Relaxed structures: CuGaS2

In CuGaS2, every Ga atom was replaced by B, Al or In. Each began in the structure of CuGaS2, and the atoms and the lattice relaxed within its symmetry.

CuGaS2 (I-42d), relaxed in PW91 (GPAW):
{"group": "I-42d", "cell": {"a": 5.387, "c": 10.675}, "sites": [["Cu", "4a", 0, 0, 0], ["Ga", "4b", 0, 0, 0.5], ["S", "8d", 0.2469, 0.25, 0.125]]}

CuBS2 (I-42d), relaxed in PW91 (GPAW):
{"group": "I-42d", "cell": {"a": 5.026, "c": 9.073}, "sites": [["B", "4b", 0, 0, 0.5], ["Cu", "4a", 0, 0, 0], ["S", "8d", 0.1946, 0.25, 0.625]]}

CuAlS2 (I-42d), relaxed in PW91 (GPAW):
{"group": "I-42d", "cell": {"a": 5.34, "c": 10.556}, "sites": [["Al", "4b", 0, 0, 0.5], ["Cu", "4a", 0, 0, 0], ["S", "8d", 0.2426, 0.25, 0.625]]}

CuInS2 (I-42d), held on the lattice of CuGaS2, relaxed in PBEsol (VASP):
{"group": "I-42d", "cell": {"a": 5.284, "c": 10.483}, "sites": [["Cu", "4a", 0, 0, 0], ["In", "4b", 0, 0, 0.5], ["S", "8d", 0.2141, 0.25, 0.125]]}

CuInS2 (I-42d), held on the lattice of CuGaS2, relaxed in PW91 (GPAW):
{"group": "I-42d", "cell": {"a": 5.388, "c": 10.676}, "sites": [["Cu", "4a", 0, 0, 0], ["In", "4b", 0, 0, 0.5], ["S", "8d", 0.2178, 0.25, 0.125]]}
